Relaxed structures: ZnO

Films of ZnO with (10-10) faces were cut to different thicknesses. Each has the bulk's composition, and bare surfaces. The in-plane lattice was held at the bulk's, and all atoms relaxed.

The (10-10) surface of ZnO (P63mc), 5.7 Å film, relaxed in PBE (VASP):
8
Lattice="3.2869 0 0 0 5.306 0 0 0 16.7953" pbc="T T F"
O 1.643 3.352 6.474
Zn 1.643 5.166 6.956
Zn 0 2.656 7.17
O 0 0.708 7.503
O 0 3.361 9.292
Zn 0 0.003 9.625
Zn 1.643 2.513 9.839
O 1.643 0.699 10.322

The (10-10) surface of ZnO (P63mc), 8.5 Å film, relaxed in PBE (VASP):
12
Lattice="3.2869 0 0 0 5.306 0 0 0 19.6418" pbc="T T F"
O 1.643 3.307 6.498
Zn 1.643 5.139 6.874
Zn 0 2.675 7.3
O 0 0.68 7.476
O 0 3.339 9.308
Zn 0 0.03 9.455
Zn 1.643 2.683 10.187
O 1.643 0.686 10.334
O 1.643 3.333 12.166
Zn 1.643 0.022 12.342
Zn 0 2.486 12.768
O 0 0.654 13.144

The (10-10) surface of ZnO (P63mc), 11.4 Å film, relaxed in PBE (VASP):
16
Lattice="3.2869 0 0 0 5.306 0 0 0 22.4883" pbc="T T F"
O 1.643 3.289 6.502
Zn 1.643 5.125 6.856
Zn 0 2.668 7.32
O 0 0.667 7.465
O 0 3.323 9.317
Zn 0 0.012 9.426
Zn 1.643 2.695 10.243
O 1.643 0.68 10.321
Zn 1.643 0.042 12.245
O 1.643 3.333 12.168
Zn 0 2.665 13.062
O 0 0.67 13.171
O 0 3.32 15.023
Zn 0 0.015 15.169
Zn 1.643 2.472 15.633
O 1.643 0.636 15.987
